Computed properties of YGaF6 (R-3)

This crystal was derived from InGaF6 (R-3) by replacing In by Y.

Method
Structure relaxed by r2SCAN in our DFT code. Also run on that structure: the hybrid HSE06 (our DFT code) and the hybrid RS-DDH+SOC (our DFT code). Relaxed separately: PBEsol (our DFT code).

Computing times, on virtual CPUs of a shared AMD EPYC server
Method | k-points | One run
r2SCAN (our DFT code) | 6×6×6 | 29 s on 1 CPU
PBEsol (our DFT code) | 6×6×6 | 26 s on 1 CPU
r2SCAN (our DFT code, second run) | 6×6×6 | 13 s on 1 CPU
HLE17 (VASP) | 6×6×6 | not given
HSE06 (our DFT code) | 4×4×4 | 57 s on 1 CPU
RS-DDH+SOC (our DFT code) | 4×4×4 | 2.8 min on 2 CPUs
HSE06+BSE (VASP) | 4×4×4 | not given
One run is the wall time to compute the 8-atom cell from scratch, at fixed geometry with those k-points, plus any analysis of its bands, orbitals and charges, which differs between methods. One run of RS-DDH+SOC (our DFT code) leaves out the run for its permittivity. The time of a method with +BSE in its name includes its semilocal bands and screening, but not the run whose gap it borrows.

RS-DDH is a range-separated dielectric-dependent hybrid on PBE, with a quarter of exact exchange within the Thomas-Fermi range and a share 1/ε∞ beyond it. By the cell's electronic permittivity in r2SCAN, 1/ε∞ is 48.3%.

Properties
Property | Method and value
Band gap (eV) | r2SCAN gives 7.77, HSE06 gives 9.23, PBEsol gives 6.74, RS-DDH+SOC gives 12.35
Formation energy (eV/atom) | r2SCAN gives −3.660, PBEsol gives −3.379
Volume per atom (Å³) | r2SCAN gives 14.98, PBEsol gives 16.13
Mean static permittivity | r2SCAN gives 6.2, PBEsol gives 6.3
Bulk modulus (GPa) | PBEsol gives 9
Harmonic-mean electron mass (m_e) | r2SCAN gives 0.592, PBEsol gives 0.611
Long-wavelength refractive index | r2SCAN gives 1.44, PBEsol gives 1.45
Shear modulus (GPa) | PBEsol gives 20
Debye temperature from elasticity (K) | PBEsol gives 299
Highest TO phonon at Γ (cm⁻¹) | r2SCAN gives 626, PBEsol gives 629

In r2SCAN the gap is direct; the valence edge is mainly F p; the conduction edge is mainly Y s and Ga s. LDA in the program GPAW disagrees on the volume per atom, giving 13.16 Å³. HLE17 in the program VASP disagrees on the harmonic-mean electron mass, giving 0.795 m_e. Excitons were added by the Bethe-Salpeter equation (HSE06+BSE, in VASP), on PBEsol bands moved rigidly to the gap of HSE06. In tests, such excitons' binding energies lay up to 35% above those of published calculations. The ions are held still. In a polar crystal their screening weakens the real binding, at times severalfold if it is well under 1 eV. The equation's k-mesh and limited bands can put its refractive index 5% off, or 10% near the absorption edge. HSE06's gap is often 1 to 3 eV too narrow in a wide-gap crystal, and about 1 eV in a thin film, which puts the excitons too low by as much, and an index up to 15% too high. In HSE06+BSE, the lowest direct exciton's binding energy is 2.14 eV, the lowest bright exciton's energy is 7.46 eV and the mean refractive index at 589 nm is 1.52. The binding energy counts from the smallest direct gap, and that exciton is dark or weak.

Stability
At 0 K, r2SCAN finds no imaginary vibration at the zone centre.

Structure
Trigonal, R-3 (No. 148, hexagonal axes), with a = 5.421 Å, c = 14.132 Å
F 18f (0.0267, 0.4132, 0.2441)
Ga 3b (0, 0, 1/2)
Y 3a (0, 0, 0)

Y has 6 F at 2.18 Å; Ga has 6 F at 1.89 Å.